Ni5BiTe2 (I4/mmm)

Ni5BiTe2 was built from Ni5AsTe2 (I4/mmm) by replacing As by Bi.

How was it computed?
The geometry is from r2SCAN+rVV10 (our DFT code, 500 eV cutoff) under symmetry constraints. Single-point runs followed with the hybrid HSE06 (our DFT code). Values from rVV10 (our DFT code) follow a separate relaxation.

Computing times, on virtual CPUs of a shared AMD EPYC server
Method | k-points | One run
r2SCAN+rVV10 (our DFT code) | 9×9×9 | 98 s on 1 CPU
r2SCAN+rVV10 (VASP) | 9×9×9 | not given
rVV10 (our DFT code) | 9×9×9 | 66 s on 1 CPU
r2SCAN (our DFT code) | 9×9×9 | 54 s on 1 CPU
HISS (our DFT code) | 7×7×7 | 2 min on 8 CPUs
HSE06 (our DFT code) | 7×7×7 | 88 s on 8 CPUs
PBEsol+DMFT (w2dynamics) | 10×10×10 | not given
One run is the wall time to compute the 8-atom cell from scratch, at fixed geometry with those k-points, plus any analysis of its bands, orbitals and charges, which differs between methods. DMFT's k-points and times are for primitive cells, which can have fewer atoms, and one run covers its bands and all the iterations of its loop.

The properties listed below are for a state with no moment on Ni. HSE06 tends to make a metal's bands too wide and its moments too large, so a GGA is often nearer to measurement. The density of states is a broadened average over interpolated bands, and can be 20% or more from the value at the Fermi level itself.

Where are the atoms?
The crystal is tetragonal (I4/mmm). Its primitive cell in JSON:
{"lattice_angstrom": [[0.0, -3.8343, 0.0], [-3.8343, 0.0, 0.0], [1.9172, -1.9172, -9.5171]], "species": ["Ni", "Ni", "Ni", "Ni", "Ni", "Bi", "Te", "Te"], "fractional": [[0.0, 0.0, 0.0], [0.5954, 0.9046, 0.8092], [0.4046, 0.0954, 0.1908], [0.0954, 0.4046, 0.8092], [0.9046, 0.5954, 0.1908], [0.5, 0.5, 0.0], [0.1778, 0.8222, 0.6444], [0.8222, 0.1778, 0.3556]]}

What does the calculation predict?
Property | Method and value
Formation energy (eV/atom) | r2SCAN+rVV10 gives −0.027, rVV10 gives 0.005
Volume per atom (Å³) | r2SCAN+rVV10 gives 17.49, rVV10 gives 18.50
Bulk modulus (GPa) | rVV10 gives 48
Density of states at E_F (states/eV per atom) | r2SCAN+rVV10 gives 0.68, HSE06 gives 0.39, rVV10 gives 0.81
Shear modulus (GPa) | rVV10 gives 20

It has no band gap in r2SCAN+rVV10, and the states at the Fermi level are mainly Ni d. It has none in HISS or HSE06 either. Dynamical mean-field theory (PBEsol+DMFT in w2dynamics; U = 8.5 eV and J = 0.93 eV on Ni d; a static U of 2 eV on Te p) describes the paramagnet at 600 K. Such results depend on U and J, and some true Mott insulators stay metals. The paramagnet is a Fermi liquid. It has a mass enhancement of 1.4 and no large unscreened d moment.

What is known of its stability?
At 0 K, r2SCAN+rVV10 finds no imaginary vibration at the zone centre.